Relaxed structures: MgSiN2

In MgSiN2, one Mg atom in 7 was replaced by Li, Zn or Au. All runs used one cell of 28 atoms, in which the atoms and the lattice relaxed.

MgSiN2 (R-3m), relaxed in r2SCAN (VASP):
{"group": "R-3m", "cell": {"a": 2.826, "c": 14.521}, "sites": [["Mg", "3a", 0, 0, 0], ["N", "6c", 0, 0, 0.237], ["Si", "3b", 0, 0, 0.5]]}

Li substituting for Mg in MgSiN2 (R-3m), 1 in 7, relaxed in r2SCAN (VASP):
{"group": "R-3", "cell": {"a": 7.465, "c": 14.476}, "sites": [["Li", "3a", 0, 0, 0], ["Mg", "18f", 0.0513, 0.8079, 0.6669], ["N", "6c", 0, 0, 0.2371], ["N", "18f", 0.0474, 0.8081, 0.9024], ["N", "18f", 0.0474, 0.8101, 0.4294], ["Si", "3b", 0, 0, 0.5], ["Si", "18f", 0.0473, 0.8111, 0.1653]]}

Li substituting for Mg in MgSiN2 (R-3m), 1 in 7, relaxed in PBEsol (VASP):
{"group": "R-3", "cell": {"a": 7.477, "c": 14.524}, "sites": [["Li", "3a", 0, 0, 0], ["Mg", "18f", 0.0514, 0.2434, 0.6669], ["N", "6c", 0, 0, 0.2371], ["N", "18f", 0.0473, 0.2392, 0.9024], ["N", "18f", 0.0476, 0.2374, 0.4296], ["Si", "3b", 0, 0, 0.5], ["Si", "18f", 0.0473, 0.2363, 0.1653]]}

Zn substituting for Mg in MgSiN2 (R-3m), 1 in 7, relaxed in r2SCAN (VASP):
{"group": "R-3", "cell": {"a": 7.475, "c": 14.582}, "sites": [["Mg", "18f", 0.0489, 0.8092, 0.6667], ["N", "6c", 0, 0, 0.2374], ["N", "18f", 0.047, 0.8092, 0.4297], ["N", "18f", 0.0475, 0.8095, 0.9025], ["Si", "3b", 0, 0, 0.5], ["Si", "18f", 0.049, 0.811, 0.1669], ["Zn", "3a", 0, 0, 0]]}

Zn substituting for Mg in MgSiN2 (R-3m), 1 in 7, relaxed in PBEsol (VASP):
{"group": "R-3", "cell": {"a": 7.486, "c": 14.628}, "sites": [["Mg", "18f", 0.0491, 0.8091, "2/3"], ["N", "6c", 0, 0, 0.2374], ["N", "18f", 0.047, 0.8091, 0.4298], ["N", "18f", 0.0475, 0.8099, 0.9024], ["Si", "3b", 0, 0, 0.5], ["Si", "18f", 0.049, 0.8112, 0.1668], ["Zn", "3a", 0, 0, 0]]}

Au substituting for Mg in MgSiN2 (R-3m), 1 in 7, relaxed in r2SCAN (VASP):
{"group": "R-3", "cell": {"a": 7.516, "c": 14.967}, "sites": [["Au", "3a", 0, 0, 0], ["Mg", "18f", 0.0494, 0.2399, 0.667], ["N", "6c", 0, 0, 0.2381], ["N", "18f", 0.0452, 0.236, 0.4297], ["N", "18f", 0.0483, 0.2422, 0.897], ["Si", "3b", 0, 0, 0.5], ["Si", "18f", 0.052, 0.2388, 0.168]]}

Au substituting for Mg in MgSiN2 (R-3m), 1 in 7, relaxed in PBEsol (VASP):
{"group": "R-3", "cell": {"a": 7.524, "c": 14.993}, "sites": [["Au", "3a", 0, 0, 0], ["Mg", "18f", 0.0495, 0.8093, 0.667], ["N", "6c", 0, 0, 0.238], ["N", "18f", 0.0452, 0.8091, 0.4299], ["N", "18f", 0.0486, 0.8068, 0.8972], ["Si", "3b", 0, 0, 0.5], ["Si", "18f", 0.052, 0.8134, 0.1678]]}
